Relaxed structures: Ba4SbTe2Br

One point defect at a time was put into Ba4SbTe2Br: Sb vacancy; Te-on-Sb antisite; Sb-on-Te antisite. The perfect cell has 40 atoms. Its lattice was held, and the atoms relaxed.

Ba4SbTe2Br (I4/mmm), relaxed in r2SCAN (our DFT code):
{"group": "I4/mmm", "cell": {"a": 7.002, "c": 14.133}, "sites": [["Ba", "4c", 0, 0.5, 0], ["Ba", "4e", 0, 0, 0.2401], ["Br", "2b", 0, 0, 0.5], ["Sb", "2a", 0, 0, 0], ["Te", "4d", 0, 0.5, 0.25]]}

Ba4SbTe2Br (I4/mmm), relaxed in r2SCAN+SOC (our DFT code):
{"group": "I4/mmm", "cell": {"a": 7.002, "c": 14.136}, "sites": [["Ba", "4c", 0, 0.5, 0], ["Ba", "4e", 0, 0, 0.2401], ["Br", "2b", 0, 0, 0.5], ["Sb", "2a", 0, 0, 0], ["Te", "4d", 0, 0.5, 0.25]]}

Ba4SbTe2Br (I4/mmm), relaxed in AM05 (SIESTA):
{"group": "I4/mmm", "cell": {"a": 6.935, "c": 14.006}, "sites": [["Ba", "4c", 0, 0.5, 0], ["Ba", "4e", 0, 0, 0.2398], ["Br", "2b", 0, 0, 0.5], ["Sb", "2a", 0, 0, 0], ["Te", "4d", 0, 0.5, 0.25]]}

A neutral Sb vacancy in Ba4SbTe2Br (I4/mmm), 40-atom cell, relaxed in r2SCAN (our DFT code):
{"group": "I4/m", "cell": {"a": 15.657, "c": 14.133}, "sites": [["Ba", "4c", 0, 0.5, 0], ["Ba", "4e", 0, 0, 0.2389], ["Ba", "8h", 0.0995, 0.8003, 0.5], ["Ba", "8h", 0.1021, 0.7954, 0], ["Ba", "16i", 0.1002, 0.3007, 0.2589], ["Br", "2b", 0, 0, 0.5], ["Br", "8h", 0.1001, 0.2985, 0], ["Sb", "8h", 0.1006, 0.2998, 0.5], ["Te", "4d", 0, 0.5, 0.25], ["Te", "16i", 0.099, 0.8016, 0.2481]]}

A neutral Sb vacancy in Ba4SbTe2Br (I4/mmm), 40-atom cell, relaxed in PBEsol (our DFT code):
{"group": "I4/m", "cell": {"a": 15.392, "c": 13.867}, "sites": [["Ba", "4c", 0, 0.5, 0], ["Ba", "4e", 0, 0, 0.2423], ["Ba", "8h", 0.0995, 0.7999, 0.5], ["Ba", "8h", 0.1016, 0.7965, 0], ["Ba", "16i", 0.1002, 0.3007, 0.2569], ["Br", "2b", 0, 0, 0.5], ["Br", "8h", 0.1, 0.2985, 0], ["Sb", "8h", 0.1011, 0.2999, 0.5], ["Te", "4d", 0, 0.5, 0.25], ["Te", "16i", 0.099, 0.8015, 0.2484]]}

A neutral Sb vacancy in Ba4SbTe2Br (I4/mmm), 40-atom cell, relaxed in r2SCAN+SOC (our DFT code):
{"group": "I4/m", "cell": {"a": 15.656, "c": 14.136}, "sites": [["Ba", "4c", 0, 0.5, 0], ["Ba", "4e", 0, 0, 0.2389], ["Ba", "8h", 0.0995, 0.8003, 0.5], ["Ba", "8h", 0.1021, 0.7954, 0], ["Ba", "16i", 0.1002, 0.3006, 0.2589], ["Br", "2b", 0, 0, 0.5], ["Br", "8h", 0.1001, 0.2985, 0], ["Sb", "8h", 0.1005, 0.2997, 0.5], ["Te", "4d", 0, 0.5, 0.25], ["Te", "16i", 0.099, 0.8016, 0.2481]]}

A neutral Sb vacancy in Ba4SbTe2Br (I4/mmm), 40-atom cell, relaxed in AM05 (SIESTA):
{"group": "I4/m", "cell": {"a": 15.508, "c": 14.006}, "sites": [["Ba", "4c", 0, 0.5, 0], ["Ba", "4e", 0, 0, 0.2055], ["Ba", "8h", 0.0981, 0.8049, 0.5], ["Ba", "8h", 0.1038, 0.7912, 0], ["Ba", "16i", 0.1006, 0.3007, 0.2585], ["Br", "2b", 0, 0, 0.5], ["Br", "8h", 0.1013, 0.2986, 0], ["Sb", "8h", 0.0985, 0.2996, 0.5], ["Te", "4d", 0, 0.5, 0.25], ["Te", "16i", 0.0981, 0.8031, 0.2469]]}

A neutral Te-on-Sb antisite in Ba4SbTe2Br (I4/mmm), 40-atom cell, relaxed in r2SCAN (our DFT code):
{"group": "I4/m", "cell": {"a": 15.657, "c": 14.133}, "sites": [["Ba", "4c", 0, 0.5, 0], ["Ba", "4e", 0, 0, 0.2455], ["Ba", "8h", 0.1001, 0.8, 0.5], ["Ba", "8h", 0.1019, 0.7958, 0], ["Ba", "16i", 0.1002, 0.3003, 0.2592], ["Br", "2b", 0, 0, 0.5], ["Br", "8h", 0.0993, 0.2978, 0], ["Sb", "8h", 0.0994, 0.2997, 0.5], ["Te", "2a", 0, 0, 0], ["Te", "4d", 0, 0.5, 0.25], ["Te", "16i", 0.0995, 0.8011, 0.2485]]}

A neutral Te-on-Sb antisite in Ba4SbTe2Br (I4/mmm), 40-atom cell, relaxed in PBEsol (our DFT code):
{"group": "I4/m", "cell": {"a": 15.392, "c": 13.867}, "sites": [["Ba", "4c", 0, 0.5, 0], ["Ba", "4e", 0, 0, 0.2467], ["Ba", "8h", 0.1001, 0.8, 0.5], ["Ba", "8h", 0.1016, 0.7964, 0], ["Ba", "16i", 0.1002, 0.3003, 0.2573], ["Br", "2b", 0, 0, 0.5], ["Br", "8h", 0.0994, 0.2979, 0], ["Sb", "8h", 0.0994, 0.2997, 0.5], ["Te", "2a", 0, 0, 0], ["Te", "4d", 0, 0.5, 0.25], ["Te", "16i", 0.0995, 0.801, 0.2487]]}

A neutral Te-on-Sb antisite in Ba4SbTe2Br (I4/mmm), 40-atom cell, relaxed in r2SCAN+SOC (our DFT code):
{"group": "I4/m", "cell": {"a": 15.656, "c": 14.136}, "sites": [["Ba", "4c", 0, 0.5, 0], ["Ba", "4e", 0, 0, 0.2455], ["Ba", "8h", 0.1001, 0.8, 0.5], ["Ba", "8h", 0.102, 0.7958, 0], ["Ba", "16i", 0.1002, 0.3003, 0.2593], ["Br", "2b", 0, 0, 0.5], ["Br", "8h", 0.0993, 0.2978, 0], ["Sb", "8h", 0.0993, 0.2997, 0.5], ["Te", "2a", 0, 0, 0], ["Te", "4d", 0, 0.5, 0.25], ["Te", "16i", 0.0995, 0.8011, 0.2485]]}

A neutral Te-on-Sb antisite in Ba4SbTe2Br (I4/mmm), 40-atom cell, relaxed in AM05 (SIESTA):
{"group": "I4/m", "cell": {"a": 15.508, "c": 14.006}, "sites": [["Ba", "4c", 0, 0.5, 0], ["Ba", "4e", 0, 0, 0.2454], ["Ba", "8h", 0.1001, 0.7999, 0.5], ["Ba", "8h", 0.102, 0.7956, 0], ["Ba", "16i", 0.1004, 0.3003, 0.2595], ["Br", "2b", 0, 0, 0.5], ["Br", "8h", 0.0993, 0.2978, 0], ["Sb", "8h", 0.0993, 0.2996, 0.5], ["Te", "2a", 0, 0, 0], ["Te", "4d", 0, 0.5, 0.25], ["Te", "16i", 0.0994, 0.8011, 0.2485]]}

A neutral Sb-on-Te antisite in Ba4SbTe2Br (I4/mmm), 40-atom cell, relaxed in r2SCAN (our DFT code):
{"group": "I-4", "cell": {"a": 15.657, "c": 14.133}, "sites": [["Ba", "4e", 0, 0, 0.2419], ["Ba", "4f", 0, 0.5, 0.0042], ["Ba", "8g", 0.0985, 0.3031, 0.2572], ["Ba", "8g", 0.0998, 0.3004, 0.7425], ["Ba", "8g", 0.0999, 0.7996, 0.4998], ["Ba", "8g", 0.0999, 0.7997, 0.0002], ["Br", "2b", 0, 0, 0.5], ["Br", "8g", 0.1007, 0.2985, 0.9982], ["Sb", "2a", 0, 0, 0], ["Sb", "2c", 0, 0.5, 0.25], ["Sb", "8g", 0.1006, 0.2987, 0.5009], ["Te", "2d", 0, 0.5, 0.75], ["Te", "8g", 0.1003, 0.8002, 0.7501], ["Te", "8g", 0.1005, 0.8016, 0.25]]}

A neutral Sb-on-Te antisite in Ba4SbTe2Br (I4/mmm), 40-atom cell, relaxed in PBEsol (our DFT code):
{"group": "I-4", "cell": {"a": 15.392, "c": 13.867}, "sites": [["Ba", "4e", 0, 0, 0.2439], ["Ba", "4f", 0, 0.5, 0.0035], ["Ba", "8g", 0.0987, 0.3027, 0.2553], ["Ba", "8g", 0.0998, 0.7996, 0.4998], ["Ba", "8g", 0.0999, 0.3004, 0.7444], ["Ba", "8g", 0.0999, 0.7997, 0.0002], ["Br", "2b", 0, 0, 0.5], ["Br", "8g", 0.1008, 0.2985, 0.9984], ["Sb", "2a", 0, 0, 0], ["Sb", "2c", 0, 0.5, 0.25], ["Sb", "8g", 0.1006, 0.2988, 0.5009], ["Te", "2d", 0, 0.5, 0.75], ["Te", "8g", 0.1003, 0.8002, 0.75], ["Te", "8g", 0.1004, 0.8014, 0.2499]]}

A neutral Sb-on-Te antisite in Ba4SbTe2Br (I4/mmm), 40-atom cell, relaxed in r2SCAN+SOC (our DFT code):
{"group": "I-4", "cell": {"a": 15.656, "c": 14.136}, "sites": [["Ba", "4e", 0, 0, 0.2418], ["Ba", "4f", 0, 0.5, 0.004], ["Ba", "8g", 0.0985, 0.303, 0.2572], ["Ba", "8g", 0.0998, 0.3004, 0.7423], ["Ba", "8g", 0.0999, 0.7997, 0.4999], ["Ba", "8g", 0.0999, 0.7997, 0.0003], ["Br", "2b", 0, 0, 0.5], ["Br", "8g", 0.1007, 0.2986, 0.9982], ["Sb", "2a", 0, 0, 0], ["Sb", "2c", 0, 0.5, 0.25], ["Sb", "8g", 0.1005, 0.2989, 0.5008], ["Te", "2d", 0, 0.5, 0.75], ["Te", "8g", 0.1003, 0.8001, 0.7501], ["Te", "8g", 0.1005, 0.8016, 0.25]]}

A neutral Sb-on-Te antisite in Ba4SbTe2Br (I4/mmm), 40-atom cell, relaxed in AM05 (SIESTA):
{"group": "I-4", "cell": {"a": 15.508, "c": 14.006}, "sites": [["Ba", "4e", 0, 0, 0.2416], ["Ba", "4f", 0, 0.5, 0.0047], ["Ba", "8g", 0.0983, 0.3035, 0.2573], ["Ba", "8g", 0.0997, 0.3005, 0.7421], ["Ba", "8g", 0.0998, 0.7995, 0.0003], ["Ba", "8g", 0.0998, 0.7995, 0.4998], ["Br", "2b", 0, 0, 0.5], ["Br", "8g", 0.1008, 0.2984, 0.9983], ["Sb", "2a", 0, 0, 0], ["Sb", "2c", 0, 0.5, 0.25], ["Sb", "8g", 0.1006, 0.2987, 0.5007], ["Te", "2d", 0, 0.5, 0.75], ["Te", "8g", 0.1004, 0.8002, 0.7501], ["Te", "8g", 0.1005, 0.8015, 0.25]]}
